Relaxed structures: Ti3NbCN3

In Ti3NbCN3, one Ti atom in 12 (site 1 of 3) was replaced by Mn, Mo or Bi. All runs used one cell of 32 atoms, in which the atoms and the lattice relaxed.

Mn substituting for Ti (site 1 of 3) in Ti3NbCN3 (R3m), 1 in 12, spin-polarized, relaxed in PBEsol:
{"group": "R3m", "cell": {"a": 6.045, "c": 29.617}, "sites": [["C", "3a", 0, 0, 0.3724], ["C", "9b", 0.1671, 0.3342, 0.7057], ["Mn", "3a", 0, 0, 0.5059], ["N", "3a", 0, 0, 0.1284], ["N", "3a", 0, 0, 0.623], ["N", "3a", 0, 0, 0.8756], ["N", "9b", 0.0003, 0.5001, 0.6231], ["N", "9b", 0.0061, 0.5031, 0.876], ["N", "9b", 0.1679, 0.3359, 0.4612], ["Nb", "3a", 0, 0, 0.748], ["Nb", "9b", 0.1675, 0.335, 0.0829], ["Ti", "3a", 0, 0, 0.2511], ["Ti", "3a", 0, 0, 0.9992], ["Ti", "9b", 0.0004, 0.5002, 0.2487], ["Ti", "9b", 0.0012, 0.5006, 0.5021], ["Ti", "9b", 0.1669, 0.3338, 0.3325]]}

Mo substituting for Ti (site 1 of 3) in Ti3NbCN3 (R3m), 1 in 12, relaxed in PBEsol:
{"group": "R3m", "cell": {"a": 6.049, "c": 29.653}, "sites": [["C", "3a", 0, 0, 0.6277], ["C", "9b", 0.0012, 0.5006, 0.6278], ["Mo", "3a", 0, 0, 0.494], ["N", "3a", 0, 0, 0.1244], ["N", "3a", 0, 0, 0.3771], ["N", "3a", 0, 0, 0.8715], ["N", "9b", 0.0019, 0.501, 0.8716], ["N", "9b", 0.1667, 0.3335, 0.7103], ["N", "9b", 0.1729, 0.3459, 0.4567], ["Nb", "3a", 0, 0, 0.2518], ["Nb", "9b", 0.1668, 0.3337, 0.5843], ["Ti", "3a", 0, 0, 0.0008], ["Ti", "3a", 0, 0, 0.7493], ["Ti", "9b", 0.0016, 0.5008, 0.0005], ["Ti", "9b", 0.167, 0.334, 0.8311], ["Ti", "9b", 0.1691, 0.3383, 0.0854]]}

Bi substituting for Ti (site 1 of 3) in Ti3NbCN3 (R3m), 1 in 12, relaxed in PBEsol:
{"group": "R3m", "cell": {"a": 6.134, "c": 30.018}, "sites": [["Bi", "3a", 0, 0, 0.0027], ["C", "3a", 0, 0, 0.8725], ["C", "9b", 0.167, 0.334, 0.2047], ["N", "3a", 0, 0, 0.1229], ["N", "3a", 0, 0, 0.3763], ["N", "3a", 0, 0, 0.6283], ["N", "9b", 0.0016, 0.5008, 0.1242], ["N", "9b", 0.0233, 0.5116, 0.3789], ["N", "9b", 0.1766, 0.3532, 0.9581], ["Nb", "3a", 0, 0, 0.2463], ["Nb", "9b", 0.0074, 0.5037, 0.2472], ["Ti", "3a", 0, 0, 0.4992], ["Ti", "3a", 0, 0, 0.7527], ["Ti", "9b", 0.0063, 0.5032, 0.0028], ["Ti", "9b", 0.1673, 0.3345, 0.8326], ["Ti", "9b", 0.174, 0.348, 0.0846]]}
